Relaxed structures: PbO

Biaxial strain was applied to PbO in the (110) plane. Positive strain is tensile. The atoms and the rest of the lattice relaxed, so that the only stress is the imposed one.

PbO (P4/nmm), relaxed in optB88-vdW (VASP):
{"group": "P4/nmm", "origin": 2, "cell": {"a": 4.049, "c": 5.038}, "sites": [["O", "2a", 0.25, 0.75, 0], ["Pb", "2c", 0.25, 0.25, 0.7636]]}

PbO (P4/nmm), -1.5% biaxial strain in the (110) plane, relaxed in r2SCAN+rVV10 (our DFT code):
{"group": "Cmme", "cell": {"a": 5.542, "b": 5.645, "c": 4.936}, "sites": [["O", "4a", 0.25, 0, 0], ["Pb", "4g", 0, 0.25, 0.241]]}

PbO (P4/nmm), -1.5% biaxial strain in the (110) plane, relaxed in rVV10 (our DFT code):
{"group": "Cmme", "cell": {"a": 5.685, "b": 5.795, "c": 4.916}, "sites": [["O", "4a", 0.25, 0, 0], ["Pb", "4g", 0, 0.25, 0.2438]]}

PbO (P4/nmm), -1.5% biaxial strain in the (110) plane, relaxed in optB88-vdW (VASP):
{"group": "Cmme", "cell": {"a": 5.641, "b": 5.747, "c": 4.963}, "sites": [["O", "4a", 0.25, 0, 0], ["Pb", "4g", 0, 0.25, 0.2411]]}

PbO (P4/nmm), -1.5% biaxial strain in the (110) plane, relaxed in LDA (SIESTA):
{"group": "Cmme", "cell": {"a": 5.579, "b": 5.687, "c": 4.768}, "sites": [["O", "4a", 0.25, 0, 0], ["Pb", "4g", 0, 0.25, 0.2492]]}

PbO (P4/nmm), +1.5% biaxial strain in the (110) plane, relaxed in r2SCAN+rVV10 (our DFT code):
{"group": "Cmme", "cell": {"a": 5.61, "b": 5.711, "c": 5.086}, "sites": [["O", "4a", 0.25, 0, 0], ["Pb", "4g", 0, 0.25, 0.7684]]}

PbO (P4/nmm), +1.5% biaxial strain in the (110) plane, relaxed in rVV10 (our DFT code):
{"group": "Cmme", "cell": {"a": 5.751, "b": 5.858, "c": 5.066}, "sites": [["O", "4a", 0.25, 0, 0], ["Pb", "4g", 0, 0.25, 0.7654]]}

PbO (P4/nmm), +1.5% biaxial strain in the (110) plane, relaxed in optB88-vdW (VASP):
{"group": "Cmme", "cell": {"a": 5.71, "b": 5.812, "c": 5.114}, "sites": [["O", "4a", 0.25, 0, 0], ["Pb", "4g", 0, 0.25, 0.7684]]}

PbO (P4/nmm), +1.5% biaxial strain in the (110) plane, relaxed in LDA (SIESTA):
{"group": "Cmme", "cell": {"a": 5.645, "b": 5.749, "c": 4.913}, "sites": [["O", "4a", 0.25, 0, 0], ["Pb", "4g", 0, 0.25, 0.7606]]}

PbO (P4/nmm), +3% biaxial strain in the (110) plane, relaxed in r2SCAN+rVV10 (our DFT code):
{"group": "Cmme", "cell": {"a": 5.598, "b": 5.795, "c": 5.162}, "sites": [["O", "4a", 0.25, 0, 0], ["Pb", "4g", 0, 0.25, 0.7731]]}

PbO (P4/nmm), +3% biaxial strain in the (110) plane, relaxed in rVV10 (our DFT code):
{"group": "Cmme", "cell": {"a": 5.735, "b": 5.944, "c": 5.141}, "sites": [["O", "4a", 0.25, 0, 0], ["Pb", "4g", 0, 0.25, 0.7701]]}

PbO (P4/nmm), +3% biaxial strain in the (110) plane, relaxed in optB88-vdW (VASP):
{"group": "Cmme", "cell": {"a": 5.697, "b": 5.898, "c": 5.189}, "sites": [["O", "4a", 0.25, 0, 0], ["Pb", "4g", 0, 0.25, 0.7732]]}

PbO (P4/nmm), +3% biaxial strain in the (110) plane, relaxed in LDA (SIESTA):
{"group": "Cmme", "cell": {"a": 5.628, "b": 5.834, "c": 4.986}, "sites": [["O", "4a", 0.25, 0, 0], ["Pb", "4g", 0, 0.25, 0.7655]]}

PbO (P4/nmm), +3% biaxial strain in the (110) plane, other dimensions held, relaxed in r2SCAN+rVV10 (our DFT code):
{"group": "Cmme", "cell": {"a": 5.627, "b": 5.795, "c": 5.162}, "sites": [["O", "4a", 0.25, 0, 0], ["Pb", "4g", 0, 0.25, 0.7738]]}

PbO (P4/nmm), +3% biaxial strain in the (110) plane, other dimensions held, relaxed in rVV10 (our DFT code):
{"group": "Cmme", "cell": {"a": 5.771, "b": 5.944, "c": 5.141}, "sites": [["O", "4a", 0.25, 0, 0], ["Pb", "4g", 0, 0.25, 0.771]]}

PbO (P4/nmm), +3% biaxial strain in the (110) plane, other dimensions held, relaxed in optB88-vdW (VASP):
{"group": "Cmme", "cell": {"a": 5.726, "b": 5.898, "c": 5.189}, "sites": [["O", "4a", 0.25, 0, 0], ["Pb", "4g", 0, 0.25, 0.7739]]}

PbO (P4/nmm), +3% biaxial strain in the (110) plane, other dimensions held, relaxed in LDA (SIESTA):
{"group": "Cmme", "cell": {"a": 5.664, "b": 5.834, "c": 4.986}, "sites": [["O", "4a", 0.25, 0, 0], ["Pb", "4g", 0, 0.25, 0.7665]]}
